Computed properties of GaIn2B5N8 (Pm)

This crystal was derived from GaAl2B5N8 (Pm; itself made from BN by substitution) by replacing Al by In.

Method
PBEsol: plane-wave DFT, gave the structure
r2SCAN: meta-GGA DFT, relaxed for itself

Computing times, on virtual CPUs of a shared Intel Xeon (Granite Rapids) server
Method | k-points | One run
PBEsol | 5×9×3 | 1.7 min on 1 CPU
r2SCAN | 5×9×3 | 78 s on 1 CPU
One run is the wall time to compute the 16-atom cell from scratch, at fixed geometry with those k-points, plus any analysis of its bands, orbitals and charges, which differs between methods.

An atom moved by 1.6 Å as the cell relaxed, so its bonds may not be those that it was built with.

Structure
The crystal is monoclinic (Pm). Its primitive cell in extended XYZ format, in Å:
16
Lattice="5.2118 0 0.4347 0 2.7398 0 0.9268 0 10.4319" pbc="T T T"
B 1.631 0 9.172
B 1.384 1.37 7.086
B 0.564 0 5.066
B 1.157 1.37 3.434
B 4.76 1.37 1.891
N 2.944 0 9.736
N 1.022 1.37 8.733
N 2.86 1.37 6.859
N 0.701 0 6.557
N 1.757 0 3.995
N 5.138 1.37 4.881
N 0.999 1.37 1.903
N 4.099 0 1.709
In 4.132 1.37 8.514
In 3.354 0 5.33
Ga 2.182 0 1.195

Ga has 4 N at 1.90 to 1.98 Å.

Properties
Property | Method and value
Band gap (eV) | PBEsol gives 0.85, r2SCAN gives 1.23
Formation energy (eV/atom) | PBEsol gives −0.438
Volume per atom (Å³) | PBEsol gives 9.24, r2SCAN gives 9.27
Bulk modulus (GPa) | PBEsol gives 196
Harmonic-mean electron mass (m_e) | PBEsol gives 0.482
Shear modulus (GPa) | PBEsol gives 74
Debye temperature from elasticity (K) | PBEsol gives 598

In PBEsol the gap is nearly direct; the valence edge is mainly N p; the conduction edge is mainly In s, N s and N p.

Stability
At 0 K, PBEsol finds no imaginary vibration at the zone centre.